Relaxed structures from a DFT study of Au on Zn's site in ZnTe (F-43m)

They can include metastable forms and reference structures, such as a clean host or a free molecule. Learned potentials proposed many of the starting structures, and made any amorphous part.

A periodic cell (AuTe27Zn26, charge -1), relaxed in HSE06:
54
Lattice="9.1221 0 -9.1221 0 9.1221 -9.1221 9.1221 9.1221 0" pbc="T T T"
Zn 12.15 12.152 -18.201
Zn 15.212 15.209 -18.209
Te 10.679 10.667 -16.662
Te 13.678 13.674 -16.72
Te 16.705 16.697 -16.706
Zn 12.155 9.134 -15.193
Zn 9.138 12.153 -15.195
Zn 15.19 12.166 -15.187
Zn 12.161 15.191 -15.193
Zn 18.211 15.211 -15.209
Zn 15.207 18.205 -15.207
Te 10.632 7.585 -13.682
Te 7.585 10.629 -13.685
Te 13.678 10.625 -13.676
Te 10.633 13.672 -13.677
Te 16.72 13.674 -13.677
Te 13.675 16.709 -13.676
Zn 9.117 9.123 -12.165
Zn 15.199 9.132 -12.153
Zn 12.167 12.165 -12.165
Zn 15.195 15.192 -12.16
Zn 12.147 6.079 -12.145
Zn 18.203 12.148 -12.148
Zn 6.074 12.153 -12.147
Zn 9.148 15.207 -12.143
Zn 12.143 18.197 -12.141
Te 16.669 10.659 -10.678
Te 10.632 4.533 -10.634
Te 7.593 7.591 -10.637
Te 13.683 7.584 -10.633
Te 4.536 10.628 -10.637
Te 10.638 10.635 -10.638
Te 7.594 13.68 -10.639
Te 13.675 13.675 -10.633
Te 10.642 16.695 -10.647
Au 9.121 0.07 -9.106
Zn 9.115 6.066 -9.114
Zn 6.064 9.123 -9.113
Zn 12.168 9.121 -9.115
Zn 9.118 12.175 -9.113
Zn 15.198 12.151 -9.143
Zn 12.144 15.211 -9.146
Te 7.591 4.536 -7.596
Te 4.545 7.587 -7.597
Te 10.635 7.59 -7.595
Te 7.595 10.634 -7.593
Te 13.685 10.63 -7.589
Te 10.64 13.682 -7.591
Zn 6.083 6.084 -6.08
Zn 9.117 9.122 -6.061
Zn 12.152 12.154 -6.072
Te 4.554 4.552 -4.552
Te 7.599 7.585 -4.544
Te 10.639 10.63 -4.538

A periodic cell (AuTe27Zn26, charge +1), relaxed in HSE06:
54
Lattice="9.1221 0 -9.1221 0 9.1221 -9.1221 9.1221 9.1221 0" pbc="T T T"
Te 10.684 10.668 -16.672
Te 13.687 13.693 -16.709
Te 16.734 16.635 -16.724
Zn 12.17 9.141 -15.191
Zn 15.201 12.166 -15.2
Te 10.652 7.592 -13.679
Te 7.621 10.631 -13.689
Te 13.684 10.641 -13.682
Te 10.659 13.691 -13.679
Te 16.706 13.693 -13.687
Te 13.681 16.741 -13.684
Zn 9.111 3.081 -12.168
Zn 6.086 6.113 -12.156
Zn 9.134 9.124 -12.16
Zn 15.198 9.135 -12.172
Zn 12.166 12.164 -12.165
Te 16.681 10.664 -10.693
Te 13.677 13.693 -10.658
Te 10.638 4.556 -10.639
Te 7.605 7.607 -10.637
Te 13.684 7.592 -10.649
Te 4.551 10.631 -10.62
Te 10.647 10.637 -10.646
Te 7.597 13.645 -10.647
Te 10.633 16.634 -10.641
Au 9.125 0.05 -9.12
Zn 6.079 3.077 -9.134
Zn 12.164 3.078 -9.108
Zn 3.049 6.075 -9.091
Zn 9.121 6.093 -9.121
Zn 6.082 9.124 -9.108
Zn 12.163 9.121 -9.132
Zn 9.124 12.155 -9.119
Te 7.603 4.555 -7.606
Te 4.56 7.593 -7.592
Te 10.636 7.605 -7.606
Te 7.598 10.637 -7.596
Te 13.692 10.629 -7.623
Te 10.649 13.646 -7.594
Zn 6.115 0.035 -6.111
Zn 3.052 3.03 -6.072
Zn 9.131 3.08 -6.074
Zn 0.031 6.071 -6.065
Zn 6.078 6.084 -6.077
Zn 12.158 6.109 -6.086
Zn 9.111 9.121 -6.08
Te 4.561 4.539 -4.56
Te 7.595 7.589 -4.562
Te 10.621 10.631 -4.554
Zn 9.097 6.066 -3.053
Zn 3.009 0.036 -3.008
Zn 6.073 3.029 -3.046
Zn 3.046 6.084 -3.04
Zn 6.077 6.072 -0.026

A periodic cell (AuTe27Zn26, charge +2, net moment 1 μB), relaxed in DD-RSH-CAM:
54
Lattice="9.1221 0 -9.1221 0 9.1221 -9.1221 9.1221 9.1221 0" pbc="T T T"
Te 13.69 13.686 -16.713
Te 16.692 16.701 -16.705
Te 10.716 10.624 -16.645
Te 10.648 7.592 -13.664
Te 7.615 10.634 -13.672
Te 13.685 10.664 -13.679
Te 10.654 13.687 -13.674
Te 16.715 13.683 -13.686
Te 13.683 16.712 -13.682
Zn 9.129 9.128 -12.15
Zn 12.152 12.167 -12.151
Zn 6.094 6.104 -12.148
Te 16.653 10.604 -10.717
Te 10.656 16.701 -10.677
Te 10.633 4.542 -10.63
Te 7.608 7.6 -10.636
Te 13.662 7.587 -10.648
Te 4.571 10.632 -10.629
Te 10.64 10.636 -10.639
Te 7.602 13.666 -10.641
Te 13.68 13.682 -10.649
Au 9.135 0.076 -9.109
Zn 6.075 3.049 -9.1
Zn 3.045 6.1 -9.084
Zn 9.123 6.096 -9.121
Zn 6.093 9.127 -9.114
Zn 12.151 9.124 -9.129
Zn 9.121 12.163 -9.122
Te 7.614 4.542 -7.609
Te 4.579 7.592 -7.596
Te 10.637 7.598 -7.606
Te 7.604 10.636 -7.603
Te 13.668 10.629 -7.612
Te 10.638 13.669 -7.605
Zn 6.07 0.06 -6.065
Zn 3.042 3.052 -6.079
Zn 9.12 3.058 -6.066
Zn 0.035 6.098 -6.071
Zn 6.08 6.067 -6.082
Zn 12.153 6.103 -6.091
Zn 9.114 9.125 -6.092
Zn 6.092 12.168 -6.092
Zn 3.087 9.104 -6.034
Te 4.56 4.54 -4.561
Te 7.594 7.587 -4.582
Te 10.631 10.631 -4.576
Zn 3.055 0.06 -3.053
Zn 9.088 6.089 -3.055
Zn 6.033 9.092 -3.09
Zn 6.081 3.05 -3.041
Zn 0.018 3.052 -3.048
Zn 3.041 6.068 -3.041
Zn 3.053 3.056 -0.005
Zn 6.072 6.092 -0.035

A periodic cell (AuTe27Zn26, charge +1), relaxed in DD-RSH-CAM:
54
Lattice="9.1221 0 -9.1221 0 9.1221 -9.1221 9.1221 9.1221 0" pbc="T T T"
Te 13.691 13.687 -16.717
Te 16.691 16.714 -16.703
Te 10.731 10.632 -16.63
Zn 9.121 12.167 -15.188
Te 10.647 7.595 -13.661
Te 7.609 10.639 -13.669
Te 13.685 10.668 -13.68
Te 10.649 13.688 -13.673
Te 16.719 13.685 -13.688
Te 13.683 16.707 -13.682
Zn 9.126 9.126 -12.151
Zn 12.151 12.164 -12.151
Zn 6.096 6.093 -12.147
Te 16.637 10.612 -10.732
Te 10.659 16.714 -10.677
Te 10.633 4.54 -10.63
Te 7.608 7.6 -10.636
Te 13.659 7.59 -10.647
Te 4.574 10.638 -10.634
Te 10.639 10.64 -10.638
Te 7.603 13.678 -10.641
Te 13.678 13.684 -10.645
Au 9.133 0.112 -9.111
Zn 6.076 3.039 -9.103
Zn 3.045 6.1 -9.088
Zn 9.123 6.087 -9.12
Zn 6.093 9.125 -9.117
Zn 12.151 9.122 -9.126
Zn 3.053 12.166 -9.125
Zn 9.121 12.164 -9.123
Te 7.614 4.54 -7.61
Te 4.582 7.594 -7.597
Te 10.637 7.598 -7.605
Te 7.605 10.64 -7.605
Te 13.666 10.634 -7.608
Te 10.637 13.679 -7.606
Zn 6.065 0.05 -6.06
Zn 3.041 3.054 -6.08
Zn 0.03 6.098 -6.073
Zn 6.085 6.06 -6.086
Zn 12.151 6.09 -6.092
Zn 9.117 9.122 -6.092
Zn 6.092 12.164 -6.091
Zn 3.093 9.091 -6.028
Te 4.56 4.55 -4.561
Te 7.596 7.59 -4.585
Te 10.636 10.636 -4.578
Zn 3.061 0.051 -3.057
Zn 9.093 6.09 -3.053
Zn 6.026 9.08 -3.096
Zn 0.015 3.041 -3.048
Zn 6.082 3.052 -3.039
Zn 3.036 6.06 -3.036
Zn 6.073 6.092 -0.03

A periodic cell (AuTe27Zn26, net moment 1 μB), relaxed in DD-RSH-CAM:
54
Lattice="9.1221 0 -9.1221 0 9.1221 -9.1221 9.1221 9.1221 0" pbc="T T T"
Zn 12.158 12.182 -18.217
Te 10.691 10.676 -16.657
Te 13.688 13.691 -16.709
Te 16.731 16.649 -16.723
Zn 12.166 9.13 -15.186
Zn 15.196 12.161 -15.193
Te 10.647 7.59 -13.672
Te 7.609 10.636 -13.682
Te 13.681 10.636 -13.676
Te 10.65 13.688 -13.674
Te 16.708 13.692 -13.685
Te 13.68 16.74 -13.681
Zn 9.099 3.061 -12.16
Zn 6.081 6.098 -12.154
Zn 12.158 6.073 -12.152
Zn 9.127 9.121 -12.159
Zn 15.194 9.124 -12.165
Zn 6.07 12.148 -12.16
Zn 12.166 12.161 -12.162
Te 16.668 10.67 -10.695
Te 10.635 4.55 -10.635
Te 7.601 7.604 -10.633
Te 13.678 7.589 -10.644
Te 4.548 10.635 -10.622
Te 10.644 10.637 -10.64
Te 7.595 13.653 -10.642
Te 13.672 13.691 -10.647
Te 10.63 16.647 -10.635
Au 9.126 0.075 -9.115
Zn 6.077 3.058 -9.137
Zn 3.042 6.072 -9.095
Zn 9.118 6.08 -9.117
Zn 6.074 9.121 -9.107
Zn 12.164 9.118 -9.125
Zn 9.121 12.155 -9.114
Te 7.597 4.551 -7.6
Te 4.558 7.593 -7.588
Te 10.634 7.601 -7.601
Te 7.595 10.636 -7.592
Te 13.686 10.635 -7.611
Te 10.644 13.654 -7.59
Zn 6.111 0.017 -6.107
Zn 3.045 3.026 -6.068
Zn 9.132 3.062 -6.073
Zn 0.017 6.071 -6.066
Zn 6.079 6.076 -6.078
Zn 12.158 6.095 -6.08
Zn 9.112 9.118 -6.072
Te 4.557 4.546 -4.555
Te 7.592 7.588 -4.559
Te 10.625 10.635 -4.55
Zn 3.007 0.015 -3.006
Zn 9.102 6.064 -3.044
Zn 6.078 6.07 -0.013

A periodic cell (AuTe27Zn26, charge -1), relaxed in DD-RSH-CAM:
54
Lattice="9.1221 0 -9.1221 0 9.1221 -9.1221 9.1221 9.1221 0" pbc="T T T"
Zn 12.15 12.152 -18.201
Zn 15.212 15.209 -18.209
Te 10.679 10.667 -16.662
Te 13.678 13.674 -16.72
Te 16.705 16.697 -16.706
Zn 12.155 9.134 -15.193
Zn 9.138 12.153 -15.195
Zn 15.19 12.166 -15.187
Zn 12.161 15.191 -15.193
Zn 18.211 15.211 -15.209
Zn 15.207 18.205 -15.207
Te 10.632 7.585 -13.682
Te 7.585 10.629 -13.685
Te 13.678 10.625 -13.676
Te 10.633 13.672 -13.677
Te 16.72 13.674 -13.677
Te 13.675 16.709 -13.676
Zn 9.117 9.123 -12.165
Zn 15.199 9.132 -12.153
Zn 12.167 12.165 -12.165
Zn 15.195 15.192 -12.16
Zn 12.147 6.079 -12.145
Zn 18.203 12.148 -12.148
Zn 6.074 12.153 -12.147
Zn 9.148 15.207 -12.143
Zn 12.143 18.197 -12.141
Te 16.669 10.659 -10.678
Te 10.632 4.533 -10.634
Te 7.593 7.591 -10.637
Te 13.683 7.584 -10.633
Te 4.536 10.628 -10.637
Te 10.638 10.635 -10.638
Te 7.594 13.68 -10.639
Te 13.675 13.675 -10.633
Te 10.642 16.695 -10.647
Au 9.121 0.07 -9.106
Zn 9.115 6.066 -9.114
Zn 6.064 9.123 -9.113
Zn 12.168 9.121 -9.115
Zn 9.118 12.175 -9.113
Zn 15.198 12.151 -9.143
Zn 12.144 15.211 -9.146
Te 7.591 4.536 -7.596
Te 4.545 7.587 -7.597
Te 10.635 7.59 -7.595
Te 7.595 10.634 -7.593
Te 13.685 10.63 -7.589
Te 10.64 13.682 -7.591
Zn 6.083 6.084 -6.08
Zn 9.117 9.122 -6.061
Zn 12.152 12.154 -6.072
Te 4.554 4.552 -4.552
Te 7.599 7.585 -4.544
Te 10.639 10.63 -4.538

A periodic cell (AuTe27Zn26, charge +1), relaxed in DD-RSH-CAM:
54
Lattice="9.1221 0 -9.1221 0 9.1221 -9.1221 9.1221 9.1221 0" pbc="T T T"
Te 10.679 10.664 -16.676
Te 13.688 13.695 -16.709
Te 16.738 16.635 -16.727
Zn 12.168 9.14 -15.193
Zn 15.201 12.165 -15.201
Te 10.653 7.593 -13.678
Te 7.622 10.632 -13.689
Te 13.684 10.64 -13.682
Te 10.66 13.693 -13.679
Te 16.705 13.695 -13.688
Te 13.681 16.747 -13.684
Zn 9.11 3.08 -12.167
Zn 6.086 6.115 -12.156
Zn 9.135 9.123 -12.16
Zn 15.199 9.134 -12.171
Zn 12.166 12.163 -12.165
Te 16.686 10.66 -10.688
Te 13.677 13.695 -10.659
Te 10.638 4.557 -10.639
Te 7.606 7.609 -10.636
Te 13.683 7.593 -10.649
Te 4.551 10.632 -10.618
Te 10.647 10.638 -10.645
Te 7.596 13.643 -10.648
Te 10.63 16.635 -10.638
Au 9.125 0.045 -9.12
Zn 6.08 3.075 -9.136
Zn 12.162 3.077 -9.107
Zn 3.049 6.075 -9.087
Zn 9.121 6.092 -9.121
Zn 6.082 9.124 -9.108
Zn 12.162 9.121 -9.133
Zn 9.124 12.154 -9.119
Te 7.602 4.556 -7.606
Te 4.562 7.595 -7.591
Te 10.636 7.606 -7.607
Te 7.598 10.638 -7.596
Te 13.692 10.631 -7.625
Te 10.65 13.644 -7.594
Zn 6.118 0.037 -6.115
Zn 3.052 3.027 -6.071
Zn 9.132 3.079 -6.076
Zn 0.035 6.07 -6.064
Zn 6.078 6.083 -6.077
Zn 12.158 6.112 -6.087
Zn 9.111 9.121 -6.081
Te 4.561 4.539 -4.56
Te 7.594 7.59 -4.563
Te 10.62 10.633 -4.554
Zn 9.093 6.065 -3.053
Zn 3.006 0.038 -3.005
Zn 6.073 3.027 -3.046
Zn 3.047 6.083 -3.041
Zn 6.077 6.072 -0.031
